Relaxed structures: ZnGeAs2

In ZnGeAs2, one Zn atom in 8 was replaced by Ti, W or Ir. All runs used one cell of 32 atoms, in which the atoms and the lattice relaxed.

Ti substituting for Zn in ZnGeAs2 (I-42d), 1 in 8, spin-polarized, relaxed in r2SCAN:
{"group": "I-4", "cell": {"a": 8.067, "c": 22.429}, "sites": [["As", "8g", 0.001, 0.2502, 0.0625], ["As", "8g", 0.0011, 0.2477, 0.8114], ["As", "8g", 0.0012, 0.7498, 0.3126], ["As", "8g", 0.002, 0.2557, 0.5644], ["Ge", "4e", 0, 0, 0.2511], ["Ge", "4f", 0, 0.5, 0.0002], ["Ge", "8g", 0.2474, 0.7522, 0.8739], ["Ti", "2b", 0, 0, 0.5], ["Zn", "2a", 0, 0, 0], ["Zn", "2c", 0, 0.5, 0.25], ["Zn", "2d", 0, 0.5, 0.75], ["Zn", "8g", 0.2478, 0.7498, 0.1255]]}

Ti substituting for Zn in ZnGeAs2 (I-42d), 1 in 8, spin-polarized, relaxed in PBEsol:
{"group": "I-4", "cell": {"a": 8.038, "c": 22.414}, "sites": [["As", "8g", 0.0001, 0.2486, 0.0627], ["As", "8g", 0.0005, 0.2512, 0.3123], ["As", "8g", 0.0005, 0.2529, 0.5637], ["As", "8g", 0.0026, 0.2496, 0.8118], ["Ge", "4e", 0, 0, 0.2506], ["Ge", "4f", 0, 0.5, 0.0009], ["Ge", "8g", 0.2483, 0.2483, 0.1262], ["Ti", "2b", 0, 0, 0.5], ["Zn", "2a", 0, 0, 0], ["Zn", "2c", 0, 0.5, 0.25], ["Zn", "2d", 0, 0.5, 0.75], ["Zn", "8g", 0.2479, 0.749, 0.1254]]}

Ti substituting for Zn in ZnGeAs2 (I-42d), 1 in 8, spin-polarized, relaxed in r2SCAN+rVV10:
{"group": "I-4", "cell": {"a": 8.035, "c": 22.338}, "sites": [["As", "8g", 0.0008, 0.2499, 0.0625], ["As", "8g", 0.001, 0.7495, 0.3126], ["As", "8g", 0.0015, 0.2478, 0.8114], ["As", "8g", 0.0019, 0.2557, 0.5644], ["Ge", "4e", 0, 0, 0.2512], ["Ge", "4f", 0, 0.5, 0.0002], ["Ge", "8g", 0.2472, 0.7523, 0.8738], ["Ti", "2b", 0, 0, 0.5], ["Zn", "2a", 0, 0, 0], ["Zn", "2c", 0, 0.5, 0.25], ["Zn", "2d", 0, 0.5, 0.75], ["Zn", "8g", 0.2478, 0.7497, 0.1255]]}

W substituting for Zn in ZnGeAs2 (I-42d), 1 in 8, relaxed in r2SCAN:
{"group": "I-4", "cell": {"a": 8.035, "c": 22.52}, "sites": [["As", "8g", 0.0005, 0.75, 0.3118], ["As", "8g", 0.0014, 0.2499, 0.8122], ["As", "8g", 0.0029, 0.7546, 0.5618], ["As", "8g", 0.0031, 0.2494, 0.0632], ["Ge", "4e", 0, 0, 0.2499], ["Ge", "4f", 0, 0.5, 0.002], ["Ge", "8g", 0.2489, 0.2503, 0.6261], ["W", "2b", 0, 0, 0.5], ["Zn", "2a", 0, 0, 0], ["Zn", "2c", 0, 0.5, 0.25], ["Zn", "2d", 0, 0.5, 0.75], ["Zn", "8g", 0.2451, 0.7477, 0.1258]]}

W substituting for Zn in ZnGeAs2 (I-42d), 1 in 8, relaxed in PBEsol:
{"group": "I-4", "cell": {"a": 8.012, "c": 22.482}, "sites": [["As", "8g", 0.0008, 0.2511, 0.3117], ["As", "8g", 0.0025, 0.2513, 0.8123], ["As", "8g", 0.0027, 0.248, 0.0633], ["As", "8g", 0.0051, 0.756, 0.5617], ["Ge", "4e", 0, 0, 0.2498], ["Ge", "4f", 0, 0.5, 0.0022], ["Ge", "8g", 0.248, 0.2499, 0.626], ["W", "2b", 0, 0, 0.5], ["Zn", "2a", 0, 0, 0], ["Zn", "2c", 0, 0.5, 0.25], ["Zn", "2d", 0, 0.5, 0.75], ["Zn", "8g", 0.2442, 0.7476, 0.1259]]}

W substituting for Zn in ZnGeAs2 (I-42d), 1 in 8, relaxed in r2SCAN+rVV10:
{"group": "I-4", "cell": {"a": 8.003, "c": 22.427}, "sites": [["As", "8g", 0.0003, 0.7498, 0.3119], ["As", "8g", 0.0019, 0.2501, 0.8122], ["As", "8g", 0.0029, 0.7542, 0.5619], ["As", "8g", 0.0031, 0.2491, 0.0632], ["Ge", "4e", 0, 0, 0.25], ["Ge", "4f", 0, 0.5, 0.002], ["Ge", "8g", 0.2489, 0.2506, 0.6261], ["W", "2b", 0, 0, 0.5], ["Zn", "2a", 0, 0, 0], ["Zn", "2c", 0, 0.5, 0.25], ["Zn", "2d", 0, 0.5, 0.75], ["Zn", "8g", 0.2451, 0.7477, 0.1257]]}

Ir substituting for Zn in ZnGeAs2 (I-42d), 1 in 8, relaxed in r2SCAN:
{"group": "I-4", "cell": {"a": 8.064, "c": 22.216}, "sites": [["As", "8g", 0.0011, 0.7483, 0.8134], ["As", "8g", 0.0015, 0.7514, 0.3124], ["As", "8g", 0.0027, 0.2501, 0.0629], ["As", "8g", 0.0061, 0.7559, 0.5582], ["Ge", "4e", 0, 0, 0.2491], ["Ge", "4f", 0, 0.5, 0.0017], ["Ge", "8g", 0.2454, 0.2483, 0.6237], ["Ir", "2b", 0, 0, 0.5], ["Zn", "2a", 0, 0, 0], ["Zn", "2c", 0, 0.5, 0.25], ["Zn", "2d", 0, 0.5, 0.75], ["Zn", "8g", 0.2471, 0.7483, 0.1252]]}

Ir substituting for Zn in ZnGeAs2 (I-42d), 1 in 8, relaxed in PBEsol:
{"group": "I-4", "cell": {"a": 8.047, "c": 22.174}, "sites": [["As", "8g", 0.0004, 0.7471, 0.8134], ["As", "8g", 0.0007, 0.7502, 0.3124], ["As", "8g", 0.0018, 0.2488, 0.0629], ["As", "8g", 0.0087, 0.7568, 0.5582], ["Ge", "4e", 0, 0, 0.249], ["Ge", "4f", 0, 0.5, 0.0017], ["Ge", "8g", 0.2444, 0.2482, 0.6234], ["Ir", "2b", 0, 0, 0.5], ["Zn", "2a", 0, 0, 0], ["Zn", "2c", 0, 0.5, 0.25], ["Zn", "2d", 0, 0.5, 0.75], ["Zn", "8g", 0.2463, 0.7483, 0.1255]]}

Ir substituting for Zn in ZnGeAs2 (I-42d), 1 in 8, relaxed in r2SCAN+rVV10:
{"group": "I-4", "cell": {"a": 8.034, "c": 22.11}, "sites": [["As", "8g", 0.0009, 0.7482, 0.8134], ["As", "8g", 0.0015, 0.7512, 0.3125], ["As", "8g", 0.0025, 0.2498, 0.0629], ["As", "8g", 0.0067, 0.7555, 0.5583], ["Ge", "4e", 0, 0, 0.2491], ["Ge", "4f", 0, 0.5, 0.0016], ["Ge", "8g", 0.2451, 0.2485, 0.6236], ["Ir", "2b", 0, 0, 0.5], ["Zn", "2a", 0, 0, 0], ["Zn", "2c", 0, 0.5, 0.25], ["Zn", "2d", 0, 0.5, 0.75], ["Zn", "8g", 0.2471, 0.7483, 0.1252]]}
